Relaxed structures: Ga4Al3P4As3

In Ga4Al3P4As3, every P atom was replaced by N or Sb. Each began in the structure of Ga4Al3P4As3, and the atoms and the lattice relaxed within its symmetry.

Ga4Al3P4As3 (R3m), relaxed in PBEsol (VASP):
{"group": "R3m", "cell": {"a": 3.92, "c": 67.271}, "sites": [["Al", "3a", 0, 0, 0.1415], ["Al", "3a", 0, 0, 0.2867], ["Al", "3a", 0, 0, 0.5706], ["As", "3a", 0, 0, 0.3232], ["As", "3a", 0, 0, 0.6071], ["As", "3a", 0, 0, 0.8911], ["Ga", "3a", 0, 0, 0.0027], ["Ga", "3a", 0, 0, 0.4285], ["Ga", "3a", 0, 0, 0.7155], ["Ga", "3a", 0, 0, 0.8547], ["P", "3a", 0, 0, 0.0376], ["P", "3a", 0, 0, 0.1768], ["P", "3a", 0, 0, 0.4636], ["P", "3a", 0, 0, 0.7506]]}

Ga4Al3N4As3 (R3m), relaxed in PBEsol (VASP):
{"group": "R3m", "cell": {"a": 3.458, "c": 62.552}, "sites": [["Al", "3a", 0, 0, 0.433], ["Al", "3a", 0, 0, 0.7085], ["Al", "3a", 0, 0, 0.8641], ["As", "3a", 0, 0, 0.1191], ["As", "3a", 0, 0, 0.3945], ["As", "3a", 0, 0, 0.6699], ["Ga", "3a", 0, 0, 0.1583], ["Ga", "3a", 0, 0, 0.2771], ["Ga", "3a", 0, 0, 0.5702], ["Ga", "3a", 0, 0, 0.9837], ["N", "3a", 0, 0, 0.2461], ["N", "3a", 0, 0, 0.5389], ["N", "3a", 0, 0, 0.8337], ["N", "3a", 0, 0, 0.9529]]}

Ga4Al3Sb4As3 (R3m), relaxed in PBEsol (VASP):
{"group": "R3m", "cell": {"a": 4.203, "c": 71.922}, "sites": [["Al", "3a", 0, 0, 0.4269], ["Al", "3a", 0, 0, 0.7157], ["Al", "3a", 0, 0, 0.8548], ["As", "3a", 0, 0, 0.1037], ["As", "3a", 0, 0, 0.3926], ["As", "3a", 0, 0, 0.6815], ["Ga", "3a", 0, 0, 0.0048], ["Ga", "3a", 0, 0, 0.1379], ["Ga", "3a", 0, 0, 0.2882], ["Ga", "3a", 0, 0, 0.5717], ["Sb", "3a", 0, 0, 0.2515], ["Sb", "3a", 0, 0, 0.5351], ["Sb", "3a", 0, 0, 0.8178], ["Sb", "3a", 0, 0, 0.9679]]}
